Relaxed structures: HfTaC2

In HfTaC2, one Ta atom in 7 was replaced by V, Zr or Nb. All runs used one cell of 28 atoms, in which the atoms and the lattice relaxed.

V substituting for Ta in HfTaC2 (R-3m), 1 in 7, relaxed in r2SCAN (VASP):
{"group": "R-3", "cell": {"a": 8.456, "c": 15.727}, "sites": [["C", "6c", 0, 0, 0.2528], ["C", "18f", 0.0468, 0.811, 0.9203], ["C", "18f", 0.0473, 0.8088, 0.4137], ["Hf", "3b", 0, 0, 0.5], ["Hf", "18f", 0.0472, 0.8102, 0.1658], ["Ta", "18f", 0.0493, 0.8081, 0.6669], ["V", "3a", 0, 0, 0]]}

V substituting for Ta in HfTaC2 (R-3m), 1 in 7, relaxed in PBEsol (VASP):
{"group": "R-3", "cell": {"a": 8.405, "c": 15.636}, "sites": [["C", "6c", 0, 0, 0.253], ["C", "18f", 0.0465, 0.2348, 0.9206], ["C", "18f", 0.0476, 0.2386, 0.4136], ["Hf", "3b", 0, 0, 0.5], ["Hf", "18f", 0.0469, 0.2371, 0.166], ["Ta", "18f", 0.0491, 0.2407, 0.6668], ["V", "3a", 0, 0, 0]]}

Zr substituting for Ta in HfTaC2 (R-3m), 1 in 7, relaxed in r2SCAN (VASP):
{"group": "R-3", "cell": {"a": 8.522, "c": 15.831}, "sites": [["C", "6c", 0, 0, 0.253], ["C", "18f", 0.0474, 0.8097, 0.4138], ["C", "18f", 0.0493, 0.8052, 0.9184], ["Hf", "3b", 0, 0, 0.5], ["Hf", "18f", 0.0493, 0.811, 0.1664], ["Ta", "18f", 0.047, 0.8095, 0.6669], ["Zr", "3a", 0, 0, 0]]}

Zr substituting for Ta in HfTaC2 (R-3m), 1 in 7, relaxed in PBEsol (VASP):
{"group": "R-3", "cell": {"a": 8.471, "c": 15.736}, "sites": [["C", "6c", 0, 0, 0.253], ["C", "18f", 0.0473, 0.8097, 0.4137], ["C", "18f", 0.0493, 0.8055, 0.9185], ["Hf", "3b", 0, 0, 0.5], ["Hf", "18f", 0.0493, 0.8111, 0.1664], ["Ta", "18f", 0.047, 0.8095, 0.6668], ["Zr", "3a", 0, 0, 0]]}
